Relaxed structures: Sr2IrO4

In Sr2IrO4, every Ir atom was replaced by Ti or Rh. Each began in the structure of Sr2IrO4, and the atoms and the lattice relaxed within its symmetry.

Sr2TiO4 (I4/mmm), relaxed in PBE (VASP):
{"group": "I4/mmm", "cell": {"a": 3.924, "c": 12.68}, "sites": [["O", "4c", 0, 0.5, 0], ["O", "4e", 0, 0, 0.158], ["Sr", "4e", 0, 0, 0.3547], ["Ti", "2a", 0, 0, 0]]}

Sr2RhO4 (I4/mmm), spin-polarized, unstable to distortion according to a learned potential, relaxed in PBE (VASP):
{"group": "I4/mmm", "cell": {"a": 3.927, "c": 12.747}, "sites": [["O", "4c", 0, 0.5, 0], ["O", "4e", 0, 0, 0.1622], ["Rh", "2a", 0, 0, 0], ["Sr", "4e", 0, 0, 0.3543]]}
